Orthorhombic Pb3Si5 from first principles

This crystal was built from Sn3Si5 (Amm2; itself made from Si by substitution) by replacing Sn by Pb. Relaxed with PBEsol (GPAW) in place of PBEsol (our DFT code), this cell has proportions that differ by 3%, so its geometry is uncertain.

Our DFT code relaxed the cell in PBEsol, with our DFT code's soft PAW datasets, plane waves to 420 eV, Gaussian smearing of 0.1 eV. A copy was also relaxed with the machine-learned potential PET-OMAD-S.

Computing times, on virtual CPUs of a shared Intel Xeon (Granite Rapids) server
Method | k-points | One run
PBEsol (our DFT code) | 9×5×5 | 79 s on 1 CPU
r2SCAN (VASP) | 9×5×5 | not given
PET-OMAD-S | n/a | under 1 s on 1 CPU
One run is the wall time to compute the 8-atom cell from scratch, at fixed geometry with those k-points, plus any analysis of its bands, orbitals and charges, which differs between methods.

The density of states is a broadened average over interpolated bands, and can be 20% or more from the value at the Fermi level itself. PBEsol: This metal's shear constants change too much with the k-mesh or smearing to give.

The crystal is orthorhombic (Amm2). Its primitive cell in fractional coordinates:
a, b, c = 3.953, 7.566, 7.566 Å; α, β, γ = 69.28°, 90°, 90°
Si 0 0.638 0.1446
Si 0.5 0.7701 0.2185
Si 0 0.1446 0.638
Si 0.5 0.2185 0.7701
Si 0.5 0.106 0.106
Pb 0.5 0.5961 0.5961
Pb 0 0.7745 0.7745
Pb 0 0.2522 0.2522

Formation energy (eV/atom): PBEsol gives 0.363, PET-OMAD-S gives 0.356
Volume per atom (Å³): PBEsol gives 26.46, PET-OMAD-S gives 26.54
Bulk modulus (GPa): PBEsol gives 52
Density of states at E_F (states/eV per atom): PBEsol gives 0.27
Highest phonon at Γ (cm⁻¹): PBEsol gives 450, PET-OMAD-S gives 430

It has no band gap in PBEsol, and the states at the Fermi level are mainly Pb p and Si p.

At 0 K, PBEsol finds no imaginary vibration at the zone centre, though PET-OMAD-S finds a vibration that is very soft or unstable. In PBEsol it is unstable against its elements.